Relaxed structures: GaAlN2

Superlattices of GaAlN2 and InAlN2 were built with (0001) interfaces. Each has n planes of Ga and then n of In, and n was varied. Each stands free: its atoms and lattice relaxed, so the two kinds of layer share one in-plane lattice. The two pure crystals are given unstrained, in the same structure.

InGaAl2N4 (P3m1), 1 + 1 superlattice, relaxed in PBEsol (VASP):
{"group": "P3m1", "cell": {"a": 3.223, "c": 10.568}, "sites": [["Al", "1b", "1/3", "2/3", 0.2616], ["Al", "1b", "1/3", "2/3", 0.739], ["Ga", "1a", 0, 0, 0.4993], ["In", "1a", 0, 0, 0.9984], ["N", "1a", 0, 0, 0.3148], ["N", "1a", 0, 0, 0.792], ["N", "1b", "1/3", "2/3", 0.0847], ["N", "1b", "1/3", "2/3", 0.5601]]}

InGaAl2N4 (P3m1), 2 + 2 superlattice, relaxed in PBEsol (VASP):
{"group": "P3m1", "cell": {"a": 3.223, "c": 21.137}, "sites": [["Al", "1b", "1/3", "2/3", 0.1252], ["Al", "1b", "1/3", "2/3", 0.3864], ["Al", "1b", "1/3", "2/3", 0.6251], ["Al", "1b", "1/3", "2/3", 0.8639], ["Ga", "1a", 0, 0, 0.5052], ["Ga", "1a", 0, 0, 0.7441], ["In", "1a", 0, 0, 0.2548], ["In", "1a", 0, 0, 0.9936], ["N", "1a", 0, 0, 0.1516], ["N", "1a", 0, 0, 0.413], ["N", "1a", 0, 0, 0.6518], ["N", "1a", 0, 0, 0.8904], ["N", "1b", "1/3", "2/3", 0.0367], ["N", "1b", "1/3", "2/3", 0.2979], ["N", "1b", "1/3", "2/3", 0.5357], ["N", "1b", "1/3", "2/3", 0.7745]]}

InGaAl2N4 (P3m1), 3 + 3 superlattice, relaxed in PBEsol (VASP):
{"group": "P3m1", "cell": {"a": 3.223, "c": 31.705}, "sites": [["Al", "1b", "1/3", "2/3", 0.0798], ["Al", "1b", "1/3", "2/3", 0.2539], ["Al", "1b", "1/3", "2/3", 0.428], ["Al", "1b", "1/3", "2/3", 0.5871], ["Al", "1b", "1/3", "2/3", 0.7464], ["Al", "1b", "1/3", "2/3", 0.9056], ["Ga", "1a", 0, 0, 0.5072], ["Ga", "1a", 0, 0, 0.6664], ["Ga", "1a", 0, 0, 0.8257], ["In", "1a", 0, 0, 0.1661], ["In", "1a", 0, 0, 0.3402], ["In", "1a", 0, 0, 0.992], ["N", "1a", 0, 0, 0.0973], ["N", "1a", 0, 0, 0.2715], ["N", "1a", 0, 0, 0.4457], ["N", "1a", 0, 0, 0.6049], ["N", "1a", 0, 0, 0.7642], ["N", "1a", 0, 0, 0.9232], ["N", "1b", "1/3", "2/3", 0.0208], ["N", "1b", "1/3", "2/3", 0.1949], ["N", "1b", "1/3", "2/3", 0.369], ["N", "1b", "1/3", "2/3", 0.5275], ["N", "1b", "1/3", "2/3", 0.6867], ["N", "1b", "1/3", "2/3", 0.8459]]}
